KAcCl4 (Imma)

This crystal was modelled from KAcCl4 (P4/mmm) by rearranging the K and Ac atoms into a pattern of space group Imma.

We optimised the atoms and lattice with plane-wave HSE06 in VASP, keeping the symmetry. For comparison we relaxed it with r2SCAN (VASP) and the machine-learned potential MACE-MPA-0.

Computing times, on virtual CPUs of a shared Intel Xeon server
Method | k-points | One run
HSE06 (VASP) | 2×2×2 | 20 min on 16 CPUs
r2SCAN (VASP) | 3×3×3 | 5.2 min on 8 CPUs
TASK (VASP) | 3×3×3 | 34 min on 4 CPUs
MACE-MPA-0 | n/a | under 1 s on 1 CPU
One run is the wall time to compute the 24-atom cell from scratch, at fixed geometry with those k-points, plus any analysis of its bands, orbitals and charges, which differs between methods. Semilocal runs correct the energies, forces and stresses of HSE06 (VASP) for a coarse k-mesh, and a single run's time leaves them out.

Spin-orbit coupling is left out of the properties listed below, though the crystal holds Ac. The HSE06 k-mesh is coarse, which can put its gap about 0.05 eV off.

Property | HSE06 | r2SCAN | MACE-MPA-0
Band gap (eV) | 5.98 | 5.18 | n/a
Formation energy (eV/atom) | −2.478 | −2.641 | −2.435
Volume per atom (Å³) | 31.48 | 31.08 | 32.31
Bulk modulus (GPa) | n/a | n/a | 22
Harmonic-mean electron mass (m_e) | n/a | 0.942 | n/a
Harmonic-mean hole mass (m_e) | n/a | 1.60 | n/a

In HSE06 the gap is direct in this ordered cell; the valence edge is mainly Cl p; the conduction edge is mainly Ac d.

At 0 K, MACE-MPA-0 finds no imaginary vibration at the zone centre. In HSE06 another ordering, of space group P4/mmm, lies 12 meV/atom lower.

The crystal is orthorhombic, Imma (No. 74), with a = 10.232 Å, b = 14.337 Å, c = 10.300 Å. Its sites are Cl 8h (0, 0.1118, 0.7326), 16j (0.2604, 0.1231, 0.0240), 8h (0, 0.1344, 0.2527); K 4d (1/4, 1/4, 3/4), 4a (0, 0, 0); Ac 4c (1/4, 1/4, 1/4), 4b (0, 0, 1/2). K has 8 Cl at 3.19 to 3.36 Å; Ac has 8 Cl at 2.88 to 3.19 Å.